Relaxed structures: Hf4ZrN4

In Hf4ZrN4, every Hf atom was replaced by Ti or Mo. Each began in the structure of Hf4ZrN4, and the atoms and the lattice relaxed within its symmetry.

Hf4ZrN4 (I4/m), relaxed in PBEsol:
{"group": "I4/m", "cell": {"a": 7.145, "c": 4.496}, "sites": [["Hf", "8h", 0.1074, 0.6914, 0.5], ["N", "8h", 0.1008, 0.6948, 0], ["Zr", "2a", 0, 0, 0]]}

Hf4ZrN4 (I4/m), relaxed in HSEsol:
{"group": "I4/m", "cell": {"a": 7.149, "c": 4.467}, "sites": [["Hf", "8h", 0.1068, 0.6913, 0.5], ["N", "8h", 0.1011, 0.6945, 0], ["Zr", "2a", 0, 0, 0]]}

Ti4ZrN4 (I4/m), relaxed in HSE06:
{"group": "I4/m", "cell": {"a": 6.846, "c": 4.175}, "sites": [["N", "8h", 0.1039, 0.6914, 0], ["Ti", "8h", 0.1077, 0.6831, 0.5], ["Zr", "2a", 0, 0, 0]]}

Ti4ZrN4 (I4/m), relaxed in HSEsol:
{"group": "I4/m", "cell": {"a": 6.8, "c": 4.152}, "sites": [["N", "8h", 0.1042, 0.6912, 0], ["Ti", "8h", 0.1081, 0.6829, 0.5], ["Zr", "2a", 0, 0, 0]]}

Mo4ZrN4 (I4/m), unstable to distortion according to a learned potential, relaxed in PBEsol:
{"group": "I4/m", "cell": {"a": 6.804, "c": 4.233}, "sites": [["Mo", "8h", 0.1015, 0.725, 0.5], ["N", "8h", 0.092, 0.6837, 0], ["Zr", "2a", 0, 0, 0]]}

Mo4ZrN4 (I4/m), unstable to distortion according to a learned potential, relaxed in HSE06:
{"group": "I4/m", "cell": {"a": 6.792, "c": 4.25}, "sites": [["Mo", "8h", 0.0982, 0.7277, 0.5], ["N", "8h", 0.093, 0.6852, 0], ["Zr", "2a", 0, 0, 0]]}

Mo4ZrN4 (I4/m), unstable to distortion according to a learned potential, relaxed in HSEsol:
{"group": "I4/m", "cell": {"a": 6.754, "c": 4.222}, "sites": [["Mo", "8h", 0.0991, 0.7271, 0.5], ["N", "8h", 0.0924, 0.6847, 0], ["Zr", "2a", 0, 0, 0]]}

Ti4ZrN4 (I4/m), held on the lattice of Hf4ZrN4, relaxed in PBEsol:
{"group": "I4/m", "cell": {"a": 7.145, "c": 4.496}, "sites": [["N", "8h", 0.1026, 0.6949, 0], ["Ti", "8h", 0.1167, 0.6731, 0.5], ["Zr", "2a", 0, 0, 0]]}

Ti4ZrN4 (I4/m), held on the lattice of Hf4ZrN4, relaxed in r2SCAN:
{"group": "I4/m", "cell": {"a": 7.202, "c": 4.504}, "sites": [["N", "8h", 0.1014, 0.6952, 0], ["Ti", "8h", 0.1168, 0.6736, 0.5], ["Zr", "2a", 0, 0, 0]]}

Ti4ZrN4 (I4/m), held on the lattice of Hf4ZrN4, relaxed in HSE06:
{"group": "I4/m", "cell": {"a": 7.199, "c": 4.492}, "sites": [["N", "8h", 0.1006, 0.6957, 0], ["Ti", "8h", 0.1207, 0.6711, 0.5], ["Zr", "2a", 0, 0, 0]]}

Ti4ZrN4 (I4/m), held on the lattice of Hf4ZrN4, relaxed in HSEsol:
{"group": "I4/m", "cell": {"a": 7.148, "c": 4.466}, "sites": [["N", "8h", 0.1013, 0.6948, 0], ["Ti", "8h", 0.1191, 0.6715, 0.5], ["Zr", "2a", 0, 0, 0]]}
